Relaxed structures: Mo2S3Te

The S and Te atoms of Mo2S3Te were arranged in different patterns on the sites that they share. All patterns used one cell of 12 atoms with 8 of these sites, and the atoms and the lattice relaxed.

Mo2S3Te (P3m1), P3m1 order with 14% unlike pairs, relaxed in rev-vdW-DF2 (VASP):
{"group": "P3m1", "cell": {"a": 3.255, "c": 12.738}, "sites": [["Mo", "1a", 0, 0, 0.2429], ["Mo", "1c", "2/3", "1/3", 0.7688], ["S", "1a", 0, 0, 0.8872], ["S", "1c", "2/3", "1/3", 0.1218], ["S", "1c", "2/3", "1/3", 0.3638], ["Te", "1a", 0, 0, 0.6154]]}

Mo2S3Te (P-6m2), P3m1 order with 12% unlike pairs, relaxed in rev-vdW-DF2 (VASP):
{"group": "P-6m2", "cell": {"a": 3.253, "c": 25.544}, "sites": [["Mo", "1e", "2/3", "1/3", 0], ["Mo", "1f", "2/3", "1/3", 0.5], ["Mo", "2g", 0, 0, 0.2387], ["S", "2g", 0, 0, 0.0603], ["S", "2i", "2/3", "1/3", 0.1784], ["S", "2i", "2/3", "1/3", 0.2991], ["Te", "2g", 0, 0, 0.4244]]}

Mo2S3Te (P-3m1), P3m1 order with 5% unlike pairs, relaxed in rev-vdW-DF2 (VASP):
{"group": "P-3m1", "cell": {"a": 3.255, "c": 25.606}, "sites": [["Mo", "2d", "1/3", "2/3", 0.119], ["Mo", "2d", "1/3", "2/3", 0.6442], ["S", "2d", "1/3", "2/3", 0.2967], ["S", "2d", "1/3", "2/3", 0.8208], ["S", "2d", "1/3", "2/3", 0.9411], ["Te", "2d", "1/3", "2/3", 0.4319]]}
